Relaxed structures: CaB12Sn

One point defect at a time was put into CaB12Sn: Ca vacancy; Sn interstitial. The perfect cell has 56 atoms. Its lattice was held, and the atoms relaxed.

CaB12Sn (Fm-3m), relaxed in r2SCAN:
{"group": "Fm-3m", "cell": {"a": 8.333}, "sites": [["B", "48g", 0.1012, 0.25, 0.25], ["Ca", "4a", 0, 0, 0], ["Sn", "4b", 0, 0, 0.5]]}

CaB12Sn (Fm-3m), relaxed in PBEsol:
{"group": "Fm-3m", "cell": {"a": 8.308}, "sites": [["B", "48g", 0.101, 0.25, 0.25], ["Ca", "4a", 0, 0, 0], ["Sn", "4b", 0, 0, 0.5]]}

A neutral Ca vacancy in CaB12Sn (Fm-3m), 56-atom cell, relaxed in r2SCAN:
{"group": "Pm-3m", "cell": {"a": 8.333}, "sites": [["B", "24m", 0.1005, 0.2498, 0.2498], ["B", "24m", 0.2504, 0.2504, 0.3997], ["Ca", "3c", 0, 0.5, 0.5], ["Sn", "1b", 0.5, 0.5, 0.5], ["Sn", "3d", 0, 0, 0.5]]}

A neutral Ca vacancy in CaB12Sn (Fm-3m), 56-atom cell, relaxed in PBEsol:
{"group": "Pm-3m", "cell": {"a": 8.308}, "sites": [["B", "24m", 0.1004, 0.2499, 0.2499], ["B", "24m", 0.2505, 0.2505, 0.3998], ["Ca", "3c", 0, 0.5, 0.5], ["Sn", "1b", 0.5, 0.5, 0.5], ["Sn", "3d", 0, 0, 0.5]]}

A neutral Sn interstitial in CaB12Sn (Fm-3m), 56-atom cell, relaxed in r2SCAN:
{"group": "P4mm", "cell": {"a": 8.333, "c": 8.333}, "sites": [["B", "4d", 0.2478, 0.2478, 0.9039], ["B", "4d", 0.2478, 0.2478, 0.1045], ["B", "4d", 0.2487, 0.2487, 0.4032], ["B", "4d", 0.2488, 0.2488, 0.6052], ["B", "8g", 0.0991, 0.2451, 0.2549], ["B", "8g", 0.0991, 0.2452, 0.7537], ["B", "8g", 0.2422, 0.3969, 0.7577], ["B", "8g", 0.2422, 0.3969, 0.2507], ["Ca", "1a", 0, 0, 0.0046], ["Ca", "1b", 0.5, 0.5, 0.0043], ["Ca", "2c", 0, 0.5, 0.5047], ["Sn", "1a", 0, 0, 0.5068], ["Sn", "1b", 0.5, 0.5, 0.3492], ["Sn", "1b", 0.5, 0.5, 0.6595], ["Sn", "2c", 0, 0.5, 0.0066]]}

A neutral Sn interstitial in CaB12Sn (Fm-3m), 56-atom cell, relaxed in PBEsol:
{"group": "P4mm", "cell": {"a": 8.308, "c": 8.308}, "sites": [["B", "4d", 0.2469, 0.2469, 0.9042], ["B", "4d", 0.2469, 0.2469, 0.1044], ["B", "4d", 0.2495, 0.2495, 0.4034], ["B", "4d", 0.2496, 0.2496, 0.6052], ["B", "8g", 0.099, 0.2453, 0.2556], ["B", "8g", 0.099, 0.2453, 0.753], ["B", "8g", 0.2422, 0.3972, 0.7588], ["B", "8g", 0.2422, 0.3972, 0.2498], ["Ca", "1a", 0, 0, 0.0045], ["Ca", "1b", 0.5, 0.5, 0.0044], ["Ca", "2c", 0, 0.5, 0.5045], ["Sn", "1a", 0, 0, 0.5056], ["Sn", "1b", 0.5, 0.5, 0.3493], ["Sn", "1b", 0.5, 0.5, 0.6595], ["Sn", "2c", 0, 0.5, 0.0056]]}
